Relaxed structures: ThRu2

One point defect at a time was put into strained ThRu2: Ru vacancy; Th-on-Ru antisite; Ru-on-Th antisite. The perfect cell has 24 atoms. Its lattice was held, and the atoms relaxed.

A neutral Ru vacancy in ThRu2 (I41/amd), under +1% of biaxial strain in the (001) plane, 24-atom cell, relaxed in PBEsol:
{"group": "C2/m", "cell": {"a": 10.812, "b": 10.812, "c": 9.19, "beta": 126.03}, "sites": [["Ru", "2d", 0, 0.5, 0.5], ["Ru", "4e", 0.25, 0.25, 0], ["Ru", "4g", 0, 0.2424, 0], ["Ru", "4i", 0.2467, 0, 0.4952], ["Ru", "8j", 0, 0.1219, 0.748], ["Ru", "8j", 0.0003, 0.3759, 0.7526], ["Th", "4i", 0.1871, 0.5, 0.1239], ["Th", "4i", 0.1926, 0, 0.1287], ["Th", "8j", 0.1864, 0.2466, 0.6215]]}

A neutral Th-on-Ru antisite in ThRu2 (I41/amd), under +1% of biaxial strain in the (001) plane, 24-atom cell, relaxed in PBEsol (doubtful: the result may have an error that comes from the set-up or the analysis):
{"group": "C2/m", "cell": {"a": 10.812, "b": 10.812, "c": 9.19, "beta": 126.03}, "sites": [["Ru", "2d", 0, 0.5, 0.5], ["Ru", "4e", 0.25, 0.25, 0], ["Ru", "4g", 0, 0.2424, 0], ["Ru", "4i", 0.2409, 0.5, 0.4824], ["Ru", "8j", 0.0035, 0.1285, 0.7508], ["Ru", "8j", 0.0075, 0.3758, 0.7546], ["Th", "2c", 0, 0, 0.5], ["Th", "4i", 0.1756, 0.5, 0.1021], ["Th", "4i", 0.1823, 0, 0.1238], ["Th", "8j", 0.1976, 0.2629, 0.6316]]}

A neutral Ru-on-Th antisite in ThRu2 (I41/amd), under +1% of biaxial strain in the (001) plane, 24-atom cell, relaxed in PBEsol:
{"group": "I-42m", "cell": {"a": 7.645, "c": 14.864}, "sites": [["Ru", "2b", 0, 0, 0.5], ["Ru", "8i", 0.1189, 0.1189, 0.1816], ["Ru", "8i", 0.1195, 0.1195, 0.685], ["Ru", "16j", 0.1215, 0.3648, 0.5599], ["Th", "2a", 0, 0, 0], ["Th", "4d", 0, 0.5, 0.25], ["Th", "8i", 0.2316, 0.2316, 0.3809]]}

A neutral Ru-on-Th antisite in ThRu2 (I41/amd), under +1% of biaxial strain in the (001) plane, 24-atom cell, relaxed in r2SCAN:
{"group": "I-42m", "cell": {"a": 7.645, "c": 15.225}, "sites": [["Ru", "2b", 0, 0, 0.5], ["Ru", "8i", 0.1174, 0.1174, 0.1814], ["Ru", "8i", 0.1201, 0.1201, 0.6851], ["Ru", "16j", 0.122, 0.3649, 0.5595], ["Th", "2a", 0, 0, 0], ["Th", "4d", 0, 0.5, 0.25], ["Th", "8i", 0.2289, 0.2289, 0.382]]}
